Relaxed structures: PdNb2S2Se4

Sheets with different numbers of layers were taken from layered PdNb2S2Se4, stacked as in the bulk. Each sheet stands free in vacuum, and its atoms and in-plane lattice relaxed.

A sheet of PdNb2S2Se4 (C2/m), 1 layer, relaxed in r2SCAN+rVV10:
9
Lattice="9.5319 -0.0147 0 -0.582 3.2944 0 0 0 16.5756" pbc="T T F"
S 1.496 0.264 6.521
Se 6.992 2.934 6.844
Se 4.488 0.793 6.916
Nb 2.423 2.127 7.866
Pd 0 0 8.288
Nb 6.527 1.153 8.709
Se 1.958 0.346 9.732
Se 4.462 2.487 9.66
S 7.454 3.015 10.055

A sheet of PdNb2S2Se4 (C2/m), 1 layer, relaxed in rVV10:
9
Lattice="9.6651 -0.0097 0 -0.5884 3.3304 0 0 0 16.5756" pbc="T T F"
S 1.524 0.269 6.491
Se 7.081 2.968 6.811
Se 4.552 0.804 6.887
Nb 2.451 2.15 7.86
Pd 0 0 8.288
Nb 6.626 1.171 8.715
Se 4.525 2.517 9.689
Se 1.995 0.352 9.764
S 7.553 3.052 10.084

A sheet of PdNb2S2Se4 (C2/m), 2 layers, relaxed in r2SCAN+rVV10:
18
Lattice="9.5466 -0.0111 0 -0.5816 3.2924 0 0 0 22.6609" pbc="T T F"
S 1.49 0.263 6.534
Se 7.009 2.936 6.843
Se 4.488 0.793 6.917
Nb 2.423 2.126 7.872
Pd 8.961 3.281 8.301
Nb 6.535 1.154 8.703
Se 1.957 0.346 9.739
Se 4.469 2.487 9.656
S 7.454 3.014 10.059
S -0.015 1.695 12.602
Se 6.063 1.071 12.922
Se 2.969 2.222 13.005
Nb 1.485 0.262 13.958
Pd 8.024 1.418 14.36
Nb 5.015 2.583 14.789
Se 3.532 0.624 15.743
Se 0.43 1.773 15.818
S 6.53 1.154 16.127

A sheet of PdNb2S2Se4 (C2/m), 2 layers, relaxed in rVV10:
18
Lattice="9.685 -0.0053 0 -0.588 3.3287 0 0 0 22.6609" pbc="T T F"
S 1.521 0.269 6.49
Se 7.105 2.971 6.795
Se 4.557 0.805 6.876
Nb 2.455 2.15 7.852
Pd 9.095 3.323 8.286
Nb 6.641 1.173 8.694
Se 4.538 2.518 9.67
Se 1.996 0.353 9.755
S 7.561 3.052 10.074
S -0.012 1.714 12.587
Se 6.141 1.085 12.906
Se 3.011 2.248 12.991
Nb 1.496 0.264 13.967
Pd 8.139 1.438 14.375
Nb 5.093 2.616 14.809
Se 3.58 0.632 15.785
Se 0.444 1.795 15.866
S 6.616 1.169 16.171
